Relaxed structures: Mg7Sb

One point defect at a time was put into Mg7Sb: Mg vacancy (site 1 of 3); Mg vacancy (site 3 of 3); Mg-on-Sb antisite. The perfect cell has 48 atoms. Its lattice was held, and the atoms relaxed.

A neutral Mg vacancy (site 1 of 3) in Mg7Sb (P-6m2), 48-atom cell, relaxed in r2SCAN:
{"group": "P-62m", "cell": {"a": 10.929, "c": 10.477}, "sites": [["Mg", "1b", 0, 0, 0.5], ["Mg", "2c", "1/3", "2/3", 0], ["Mg", "2d", "1/3", "2/3", 0.5], ["Mg", "3f", 0, 0.5009, 0], ["Mg", "3g", 0, 0.5004, 0.5], ["Mg", "6i", 0, 0.8354, 0.2489], ["Mg", "6j", 0.1616, 0.8307, 0], ["Mg", "6k", 0.1662, 0.8326, 0.5], ["Mg", "12l", 0.1667, 0.6661, 0.2497], ["Sb", "6i", 0, 0.3298, 0.2421]]}

A neutral Mg vacancy (site 1 of 3) in Mg7Sb (P-6m2), 48-atom cell, relaxed in PBEsol:
{"group": "P-62m", "cell": {"a": 10.914, "c": 10.458}, "sites": [["Mg", "1b", 0, 0, 0.5], ["Mg", "2c", "1/3", "2/3", 0], ["Mg", "2d", "1/3", "2/3", 0.5], ["Mg", "3f", 0, 0.5009, 0], ["Mg", "3g", 0, 0.5002, 0.5], ["Mg", "6i", 0, 0.8357, 0.2484], ["Mg", "6j", 0.162, 0.8323, 0], ["Mg", "6k", 0.166, 0.8327, 0.5], ["Mg", "12l", 0.167, 0.6665, 0.2499], ["Sb", "6i", 0, 0.3307, 0.2444]]}

A neutral Mg vacancy (site 3 of 3) in Mg7Sb (P-6m2), 48-atom cell, relaxed in r2SCAN:
{"group": "Amm2", "cell": {"a": 10.477, "b": 18.93, "c": 10.929}, "sites": [["Mg", "2b", 0.5, 0, 0.1659], ["Mg", "4c", 0.2483, 0, 0.4974], ["Mg", "4c", 0.2516, 0, 0.9997], ["Mg", "4d", 0, 0.0819, 0.925], ["Mg", "4d", 0, 0.0828, 0.4156], ["Mg", "4d", 0, 0.166, 0.6677], ["Mg", "4d", 0, 0.25, 0.9188], ["Mg", "4e", 0.5, 0.0827, 0.9147], ["Mg", "4e", 0.5, 0.0838, 0.4158], ["Mg", "4e", 0.5, 0.1665, 0.6653], ["Mg", "4e", 0.5, 0.2499, 0.4169], ["Mg", "8f", 0.2444, 0.0817, 0.2479], ["Mg", "8f", 0.2489, 0.0834, 0.7508], ["Mg", "8f", 0.2503, 0.1663, 0.4996], ["Mg", "8f", 0.2503, 0.1664, 0.9985], ["Mg", "8f", 0.2504, 0.2491, 0.7507], ["Sb", "2a", 0, 0, 0.6684], ["Sb", "2b", 0.5, 0, 0.6647], ["Sb", "4d", 0, 0.1676, 0.1699], ["Sb", "4e", 0.5, 0.1661, 0.1656]]}

A neutral Mg vacancy (site 3 of 3) in Mg7Sb (P-6m2), 48-atom cell, relaxed in PBEsol:
{"group": "Amm2", "cell": {"a": 10.458, "b": 18.904, "c": 10.914}, "sites": [["Mg", "2a", 0, 0, 0.8343], ["Mg", "4c", 0.2493, 0, 0], ["Mg", "4c", 0.2513, 0, 0.502], ["Mg", "4d", 0, 0.0826, 0.085], ["Mg", "4d", 0, 0.0838, 0.5841], ["Mg", "4d", 0, 0.1667, 0.3347], ["Mg", "4d", 0, 0.2498, 0.5834], ["Mg", "4e", 0.5, 0.0818, 0.0749], ["Mg", "4e", 0.5, 0.0828, 0.5844], ["Mg", "4e", 0.5, 0.1661, 0.3324], ["Mg", "4e", 0.5, 0.2499, 0.5813], ["Mg", "8f", 0.2497, 0.1664, 0.0013], ["Mg", "8f", 0.2498, 0.1663, 0.5003], ["Mg", "8f", 0.2499, 0.2495, 0.2496], ["Mg", "8f", 0.251, 0.0834, 0.2492], ["Mg", "8f", 0.2557, 0.0817, 0.7519], ["Sb", "2a", 0, 0, 0.3348], ["Sb", "2b", 0.5, 0, 0.3319], ["Sb", "4d", 0, 0.1656, 0.8346], ["Sb", "4e", 0.5, 0.1658, 0.8307]]}

A neutral Mg-on-Sb antisite in Mg7Sb (P-6m2), 48-atom cell, relaxed in r2SCAN:
{"group": "P-62m", "cell": {"a": 10.929, "c": 10.477}, "sites": [["Mg", "1b", 0, 0, 0.5], ["Mg", "3f", 0, 0.5018, 0], ["Mg", "3g", 0, 0.5021, 0.5], ["Mg", "6i", 0, 0.1696, 0.2509], ["Mg", "6i", 0, 0.668, 0.2504], ["Mg", "6j", 0.1661, 0.8331, 0], ["Mg", "6k", 0.1664, 0.3345, 0.5], ["Mg", "12l", 0.1652, 0.5003, 0.2493], ["Sb", "1a", 0, 0, 0], ["Sb", "2c", "1/3", "2/3", 0], ["Sb", "2d", "1/3", "2/3", 0.5]]}

A neutral Mg-on-Sb antisite in Mg7Sb (P-6m2), 48-atom cell, relaxed in PBEsol:
{"group": "P-62m", "cell": {"a": 10.914, "c": 10.458}, "sites": [["Mg", "1b", 0, 0, 0.5], ["Mg", "3f", 0, 0.5017, 0], ["Mg", "3g", 0, 0.5022, 0.5], ["Mg", "6i", 0, 0.1693, 0.2504], ["Mg", "6i", 0, 0.6676, 0.2501], ["Mg", "6j", 0.166, 0.8329, 0], ["Mg", "6k", 0.1664, 0.3342, 0.5], ["Mg", "12l", 0.1654, 0.5002, 0.2493], ["Sb", "1a", 0, 0, 0], ["Sb", "2c", "1/3", "2/3", 0], ["Sb", "2d", "1/3", "2/3", 0.5]]}
